Relaxed structures: KCl

In KCl, one Cl atom in 16 was replaced by S or Se. All runs used one cell of 32 atoms, in which the atoms and the lattice relaxed.

S substituting for Cl in KCl (Fm-3m), 1 in 16, spin-polarized, relaxed in PBE:
{"group": "Im-3m", "cell": {"a": 12.784}, "sites": [["Cl", "6b", 0, 0, 0.5], ["Cl", "24h", 0, 0.2506, 0.2506], ["K", "8c", 0.25, 0.25, 0.25], ["K", "12d", 0, 0.25, 0.5], ["K", "12e", 0, 0, 0.2532], ["S", "2a", 0, 0, 0]]}

S substituting for Cl in KCl (Fm-3m), 1 in 16, spin-polarized, relaxed in r2SCAN:
{"group": "Im-3m", "cell": {"a": 12.614}, "sites": [["Cl", "6b", 0, 0, 0.5], ["Cl", "24h", 0, 0.2505, 0.2505], ["K", "8c", 0.25, 0.25, 0.25], ["K", "12d", 0, 0.25, 0.5], ["K", "12e", 0, 0, 0.2535], ["S", "2a", 0, 0, 0]]}

Se substituting for Cl in KCl (Fm-3m), 1 in 16, spin-polarized, relaxed in PBE:
{"group": "Im-3m", "cell": {"a": 12.826}, "sites": [["Cl", "6b", 0, 0, 0.5], ["Cl", "24h", 0, 0.2511, 0.2511], ["K", "8c", 0.25, 0.25, 0.25], ["K", "12d", 0, 0.25, 0.5], ["K", "12e", 0, 0, 0.2573], ["Se", "2a", 0, 0, 0]]}
